Relaxed structures: InGa2AlSb4

In InGa2AlSb4, every In atom was replaced by Sc, La or Au. Each began in the structure of InGa2AlSb4, and the atoms and the lattice relaxed within its symmetry.

InGa2AlSb4 (C2/m), relaxed in r2SCAN+SOC (our DFT code):
{"group": "C2/m", "cell": {"a": 15.529, "b": 4.086, "c": 7.067, "beta": 116.88}, "sites": [["Al", "2a", 0, 0, 0], ["Ga", "4i", 0.2423, 0.5, 0.7494], ["In", "2d", 0, 0.5, 0.5], ["Sb", "4i", 0.1274, 0.5, 0.9783], ["Sb", "4i", 0.1275, 0, 0.4431]]}

InGa2AlSb4 (C2/m), relaxed in SCAN+rVV10 (VASP):
{"group": "C2/m", "cell": {"a": 15.518, "b": 4.038, "c": 6.983, "beta": 116.62}, "sites": [["Al", "2a", 0, 0, 0], ["Ga", "4i", 0.2404, 0.5, 0.7468], ["In", "2d", 0, 0.5, 0.5], ["Sb", "4i", 0.1274, 0.5, 0.9802], ["Sb", "4i", 0.1283, 0, 0.443]]}

InGa2AlSb4 (C2/m), relaxed in HSE06 (our DFT code):
{"group": "C2/m", "cell": {"a": 15.535, "b": 4.06, "c": 7.01, "beta": 116.33}, "sites": [["Al", "2a", 0, 0, 0], ["Ga", "4i", 0.24, 0.5, 0.7492], ["In", "2d", 0, 0.5, 0.5], ["Sb", "4i", 0.1273, 0, 0.4398], ["Sb", "4i", 0.1279, 0.5, 0.9829]]}

InGa2AlSb4 (C2/m), relaxed in vdW-DF-C09 (SIESTA):
{"group": "C2/m", "cell": {"a": 15.818, "b": 4.049, "c": 7.017, "beta": 116.31}, "sites": [["Al", "2a", 0, 0, 0], ["Ga", "4i", 0.2408, 0.5, 0.7312], ["In", "2d", 0, 0.5, 0.5], ["Sb", "4i", 0.1257, 0.5, 0.2734], ["Sb", "4i", 0.1282, 0, 0.8135]]}

ScGa2AlSb4 (C2/m), relaxed in PBEsol (our DFT code):
{"group": "C2/m", "cell": {"a": 14.92, "b": 4.016, "c": 7.247, "beta": 119.03}, "sites": [["Al", "2a", 0, 0, 0], ["Ga", "4i", 0.2415, 0.5, 0.743], ["Sb", "4i", 0.1251, 0.5, 0.9695], ["Sb", "4i", 0.1253, 0, 0.4416], ["Sc", "2d", 0, 0.5, 0.5]]}

ScGa2AlSb4 (C2/m), relaxed in HSE06 (our DFT code):
{"group": "C2/m", "cell": {"a": 14.53, "b": 4.05, "c": 7.517, "beta": 118.33}, "sites": [["Al", "2a", 0, 0, 0], ["Ga", "4i", 0.2458, 0.5, 0.7419], ["Sb", "4i", 0.1226, 0.5, 0.2794], ["Sb", "4i", 0.124, 0, 0.8053], ["Sc", "2d", 0, 0.5, 0.5]]}

ScGa2AlSb4 (C2/m), relaxed in vdW-DF-C09 (SIESTA):
{"group": "C2/m", "cell": {"a": 15.06, "b": 4.061, "c": 7.314, "beta": 118.88}, "sites": [["Al", "2a", 0, 0, 0], ["Ga", "4i", 0.2417, 0.5, 0.7426], ["Sb", "4i", 0.1237, 0.5, 0.9672], ["Sb", "4i", 0.1239, 0, 0.4414], ["Sc", "2d", 0, 0.5, 0.5]]}

LaGa2AlSb4 (C2/m), unstable to distortion according to a learned potential, relaxed in PBEsol (our DFT code):
{"group": "C2/m", "cell": {"a": 15.436, "b": 4.368, "c": 6.495, "beta": 112.37}, "sites": [["Al", "2a", 0, 0, 0], ["Ga", "4i", 0.2318, 0.5, 0.7431], ["La", "2d", 0, 0.5, 0.5], ["Sb", "4i", 0.1335, 0.5, 0.0329], ["Sb", "4i", 0.1422, 0, 0.4638]]}

LaGa2AlSb4 (C2/m), unstable to distortion according to a learned potential, relaxed in HSE06 (our DFT code):
{"group": "C2/m", "cell": {"a": 15.582, "b": 4.405, "c": 6.774, "beta": 115.41}, "sites": [["Al", "2a", 0, 0, 0], ["Ga", "4i", 0.2365, 0.5, 0.7327], ["La", "2d", 0, 0.5, 0.5], ["Sb", "4i", 0.136, 0, 0.831], ["Sb", "4i", 0.1409, 0.5, 0.2678]]}

LaGa2AlSb4 (C2/m), unstable to distortion according to a learned potential, relaxed in vdW-DF-C09 (SIESTA):
{"group": "C2/m", "cell": {"a": 15.581, "b": 4.395, "c": 6.614, "beta": 112.3}, "sites": [["Al", "2a", 0, 0, 0], ["Ga", "4i", 0.2325, 0.5, 0.7422], ["La", "2d", 0, 0.5, 0.5], ["Sb", "4i", 0.1319, 0.5, 0.0258], ["Sb", "4i", 0.1407, 0, 0.4633]]}

AuGa2AlSb4 (C2/m), relaxed in PBEsol (our DFT code):
{"group": "C2/m", "cell": {"a": 14.865, "b": 4.074, "c": 7.031, "beta": 117.91}, "sites": [["Al", "2a", 0, 0, 0], ["Au", "2d", 0, 0.5, 0.5], ["Ga", "4i", 0.2476, 0, 0.2583], ["Sb", "4i", 0.1165, 0.5, 0.2885], ["Sb", "4i", 0.1203, 0, 0.7819]]}

AuGa2AlSb4 (C2/m), relaxed in r2SCAN+SOC (our DFT code):
{"group": "C2/m", "cell": {"a": 14.97, "b": 4.101, "c": 7.068, "beta": 117.54}, "sites": [["Al", "2a", 0, 0, 0], ["Au", "2d", 0, 0.5, 0.5], ["Ga", "4i", 0.2481, 0, 0.2613], ["Sb", "4i", 0.1163, 0.5, 0.2871], ["Sb", "4i", 0.1187, 0, 0.7802]]}

AuGa2AlSb4 (C2/m), relaxed in SCAN+rVV10 (VASP):
{"group": "C2/m", "cell": {"a": 14.83, "b": 4.093, "c": 7.042, "beta": 118.24}, "sites": [["Al", "2a", 0, 0, 0], ["Au", "2d", 0, 0.5, 0.5], ["Ga", "4i", 0.2438, 0, 0.2513], ["Sb", "4i", 0.1159, 0.5, 0.2916], ["Sb", "4i", 0.1191, 0, 0.7774]]}

AuGa2AlSb4 (C2/m), relaxed in HSE06 (our DFT code):
{"group": "C2/m", "cell": {"a": 14.327, "b": 4.182, "c": 7.236, "beta": 117.88}, "sites": [["Al", "2a", 0, 0, 0], ["Au", "2d", 0, 0.5, 0.5], ["Ga", "4i", 0.2455, 0.5, 0.7307], ["Sb", "4i", 0.1181, 0.5, 0.2821], ["Sb", "4i", 0.1184, 0, 0.7828]]}

AuGa2AlSb4 (C2/m), relaxed in vdW-DF-C09 (SIESTA):
{"group": "C2/m", "cell": {"a": 15.094, "b": 4.101, "c": 7.073, "beta": 117.64}, "sites": [["Al", "2a", 0, 0, 0], ["Au", "2d", 0, 0.5, 0.5], ["Ga", "4i", 0.2495, 0.5, 0.7384], ["Sb", "4i", 0.116, 0.5, 0.285], ["Sb", "4i", 0.1191, 0, 0.783]]}

LaGa2AlSb4 (C2/m), held on the lattice of InGa2AlSb4, relaxed in r2SCAN (our DFT code):
{"group": "C2/m", "cell": {"a": 15.546, "b": 4.083, "c": 7.051, "beta": 116.84}, "sites": [["Al", "2a", 0, 0, 0], ["Ga", "4i", 0.2355, 0.5, 0.7397], ["La", "2d", 0, 0.5, 0.5], ["Sb", "4i", 0.1369, 0.5, 0.0035], ["Sb", "4i", 0.1371, 0, 0.4336]]}

LaGa2AlSb4 (C2/m), held on the lattice of InGa2AlSb4, relaxed in PBEsol (our DFT code):
{"group": "C2/m", "cell": {"a": 15.644, "b": 4.004, "c": 6.934, "beta": 116.31}, "sites": [["Al", "2a", 0, 0, 0], ["Ga", "4i", 0.2318, 0.5, 0.7418], ["La", "2d", 0, 0.5, 0.5], ["Sb", "4i", 0.1363, 0.5, 0.0098], ["Sb", "4i", 0.1392, 0, 0.4346]]}

LaGa2AlSb4 (C2/m), held on the lattice of InGa2AlSb4, relaxed in HSE06 (our DFT code):
{"group": "C2/m", "cell": {"a": 15.534, "b": 4.059, "c": 7.012, "beta": 116.34}, "sites": [["Al", "2a", 0, 0, 0], ["Ga", "4i", 0.2336, 0.5, 0.7402], ["La", "2d", 0, 0.5, 0.5], ["Sb", "4i", 0.137, 0.5, 0.0054], ["Sb", "4i", 0.1378, 0, 0.4329]]}

LaGa2AlSb4 (C2/m), held on the lattice of InGa2AlSb4, relaxed in vdW-DF-C09 (SIESTA):
{"group": "C2/m", "cell": {"a": 15.818, "b": 4.048, "c": 7.02, "beta": 116.31}, "sites": [["Al", "2a", 0, 0, 0], ["Ga", "4i", 0.2331, 0.5, 0.723], ["La", "2d", 0, 0.5, 0.5], ["Sb", "4i", 0.1347, 0.5, 0.2642], ["Sb", "4i", 0.1381, 0, 0.8401]]}
